Monoclinic Sc7GaN8 from first principles

Sc7GaN8 was built from Sc7InN8 (P2/m; itself made from ScN by substitution) by replacing In by Ga.

Method
Structure relaxed by PBE in the program VASP. Also run on that structure: the hybrid HSEsol (VASP) and SCAN (VASP). Relaxed separately: the machine-learned potential PET-OMat-S.

Computing times, on virtual CPUs of a shared server
Method | k-points | One run
PBE (VASP) | 4×7×2 | 4.5 min on 1 CPU
SCAN (VASP) | 4×7×2 | 11 min on 2 CPUs
HSEsol (VASP) | 3×4×1 | 5.1 min on 6 CPUs
PET-OMat-S | n/a | under 1 s on 1 CPU
One run is the wall time to compute the 16-atom cell from scratch, at fixed geometry with those k-points, plus any analysis of its bands, orbitals and charges, which differs between methods.

Structure
The crystal is monoclinic (P2/m). Its primitive cell in POSCAR format:
Sc7GaN8
1.0
-0.9236 0 -5.4398
0 3.1755 0
10.5028 0 -0.0284
N Sc Ga
8 7 1
Direct
0.6262 0 0.8736
0.3817 0.5 0.6199
0.1175 0 0.3743
0.8721 0.5 0.126
0.1279 0.5 0.874
0.8825 0 0.6257
0.6183 0.5 0.3801
0.3738 0 0.1264
0 0 0
0.752 0.5 0.7471
0.248 0.5 0.2529
0.5 0.5 0
0.2539 0 0.7477
0 0.5 0.5
0.7461 0 0.2523
0.5 0 0.5

Sc has 6 N at 2.23 to 2.27 Å; Ga has 6 N at 2.19 to 2.30 Å.

Properties
Property | Method and value
Band gap (eV) | PBE gives 0.24, HSEsol gives 1.19, SCAN gives 0.63
Formation energy (eV/atom) | PBE gives −1.653, PET-OMat-S gives −1.713
Volume per atom (Å³) | PBE gives 11.34, PET-OMat-S gives 11.35
Bulk modulus (GPa) | PET-OMat-S gives 194

The PBE gap is so narrow that the bands may be crossed or inverted.

Stability
At 0 K, PET-OMat-S finds no imaginary vibration in a supercell of 32 atoms.